Relaxed structures: HOF

In HOF, every O atom was replaced by S or Se. Each began in the structure of HOF, and the atoms and the lattice relaxed within its symmetry.

HOF (P212121), relaxed in PBEsol+D3(BJ) (GPAW):
{"group": "P2_12_12_1", "cell": {"a": 4.006, "b": 4.535, "c": 5.872}, "sites": [["F", "4a", 0.0935, 0.7514, 0.8516], ["H", "4a", 0.0254, 0.0666, 0.2301], ["O", "4a", 0.1416, 0.2619, 0.1885]]}

HOF (P212121), relaxed in r2SCAN+D4 (VASP):
{"group": "P2_12_12_1", "cell": {"a": 3.91, "b": 4.757, "c": 5.661}, "sites": [["F", "4a", 0.0779, 0.7543, 0.8456], ["H", "4a", 0.0251, 0.0912, 0.2171], ["O", "4a", 0.1453, 0.2702, 0.1773]]}

HOF (P212121), relaxed in SCAN+rVV10 (VASP):
{"group": "P2_12_12_1", "cell": {"a": 3.839, "b": 4.721, "c": 5.561}, "sites": [["F", "4a", 0.0713, 0.7526, 0.846], ["H", "4a", 0.0234, 0.0912, 0.2166], ["O", "4a", 0.1456, 0.2714, 0.1741]]}

HOF (P212121), relaxed in optB88-vdW (SIESTA):
{"group": "P2_12_12_1", "cell": {"a": 3.921, "b": 4.686, "c": 5.711}, "sites": [["F", "4a", 0.0775, 0.7511, 0.8481], ["H", "4a", 0.0245, 0.072, 0.2232], ["O", "4a", 0.1407, 0.2623, 0.177]]}

HSF (P212121), relaxed in rVV10 (our DFT code) (doubtful: it relaxed to a cell whose proportions differ from the given one's by over 8%):
{"group": "P2_12_12_1", "cell": {"a": 3.52, "b": 5.72, "c": 7.36}, "sites": [["F", "4a", 0.0078, 0.7829, 0.8252], ["H", "4a", 0.1609, 0.0171, 0.1132], ["S", "4a", 0.1966, 0.2538, 0.1219]]}

HSF (P212121), relaxed in r2SCAN+D3(BJ) (our DFT code) (doubtful: it relaxed to a cell whose proportions differ from the given one's by over 8%):
{"group": "P2_12_12_1", "cell": {"a": 3.49, "b": 5.691, "c": 7.396}, "sites": [["F", "4a", 0.0394, 0.7764, 0.8177], ["H", "4a", 0.1234, 0.0249, 0.118], ["S", "4a", 0.1811, 0.2583, 0.1221]]}

HSF (P212121), relaxed in PBEsol+D3(BJ) (GPAW) (doubtful: it relaxed to a cell whose proportions differ from the given one's by over 8%):
{"group": "P2_12_12_1", "cell": {"a": 3.298, "b": 5.425, "c": 7.252}, "sites": [["F", "4a", 0.0192, 0.7735, 0.827], ["H", "4a", 0.1395, 0.0082, 0.118], ["S", "4a", 0.1711, 0.2597, 0.1177]]}

HSF (P212121), relaxed in r2SCAN+D4 (VASP) (doubtful: it relaxed to a cell whose proportions differ from the given one's by over 8%):
{"group": "P2_12_12_1", "cell": {"a": 3.461, "b": 5.647, "c": 7.391}, "sites": [["F", "4a", 0.0383, 0.7783, 0.8181], ["H", "4a", 0.1242, 0.0221, 0.1165], ["S", "4a", 0.1781, 0.2574, 0.121]]}

HSF (P212121), relaxed in SCAN+rVV10 (VASP) (doubtful: it relaxed to a cell whose proportions differ from the given one's by over 8%):
{"group": "P2_12_12_1", "cell": {"a": 3.457, "b": 5.587, "c": 7.341}, "sites": [["F", "4a", 0.0411, 0.778, 0.8206], ["H", "4a", 0.123, 0.0199, 0.1168], ["S", "4a", 0.1769, 0.2575, 0.1222]]}

HSF (P212121), relaxed in optB88-vdW (SIESTA) (doubtful: it relaxed to a cell whose proportions differ from the given one's by over 8%):
{"group": "P2_12_12_1", "cell": {"a": 3.435, "b": 5.652, "c": 7.294}, "sites": [["F", "4a", 0.0251, 0.2847, 0.6683], ["H", "4a", 0.1841, 0.0059, 0.1117], ["S", "4a", 0.1997, 0.2524, 0.1188]]}
